CdGe2I6 (C2/m)

This crystal was derived from MgGe2I6 (C2/m) by replacing Mg by Cd.

The geometry is from r2SCAN+rVV10 (our DFT code, 500 eV cutoff) under symmetry constraints. Single-point runs followed with the hybrid HSE06 (VASP) and mBJ (VASP). Values from rVV10 (our DFT code) follow a separate relaxation.

Computing times, on virtual CPUs of a shared AMD EPYC server
Method | k-points | One run
r2SCAN+rVV10 (our DFT code) | 6×3×6 | 60 s on 2 CPUs
r2SCAN+rVV10 (VASP) | 6×3×6 | not given
rVV10 (our DFT code) | 6×3×6 | 83 s on 1 CPU
mBJ (VASP) | 6×3×6 | not given
SCAN+rVV10 (VASP) | 6×3×6 | not given
HISS (our DFT code) | 3×2×3 | 49 s on 2 CPUs
HSE06 (VASP) | 3×2×3 | not given
One run is the wall time to compute the 9-atom cell from scratch, at fixed geometry with those k-points, plus any analysis of its bands, orbitals and charges, which differs between methods.

Spin-orbit coupling is left out of the properties listed below, though the crystal holds I. The formation energy's elemental references include the I2 molecule.

Band gap (eV): r2SCAN+rVV10 gives 2.28, HSE06 gives 2.74, rVV10 gives 1.79, mBJ gives 2.66
Formation energy (eV/atom): r2SCAN+rVV10 gives −0.710, rVV10 gives −0.785
Volume per atom (Å³): r2SCAN+rVV10 gives 35.77, rVV10 gives 36.66
Bulk modulus (GPa): rVV10 gives 20
Harmonic-mean electron mass (m_e): rVV10 gives 0.361
Harmonic-mean hole mass (m_e): r2SCAN+rVV10 gives 1.00, rVV10 gives 1.07
Shear modulus (GPa): rVV10 gives 9

In r2SCAN+rVV10 the gap is indirect; the valence edge is mainly I p and Ge s; the conduction edge is mainly Cd s and I p. Local-orbital vdW-DF-C09 in the program SIESTA disagrees on the formation energy, giving −1.054 eV/atom.

At 0 K, r2SCAN+rVV10 finds no imaginary vibration at the zone centre.

The crystal is monoclinic, C2/m (No. 12), with a = 18.452 Å, b = 4.232 Å, c = 8.484 Å, β = 103.6°. Its sites are Cd 2a (0, 0, 0); Ge 4i (0.3321, 0, 0.666); I 4i (0.1676, 0, 0.084), 4i (0.1658, 0, 0.585), 4i (0.4996, 0, 0.249). Cd has 6 I at 2.99 to 3.01 Å; Ge has 6 I at 2.98 to 3.02 Å.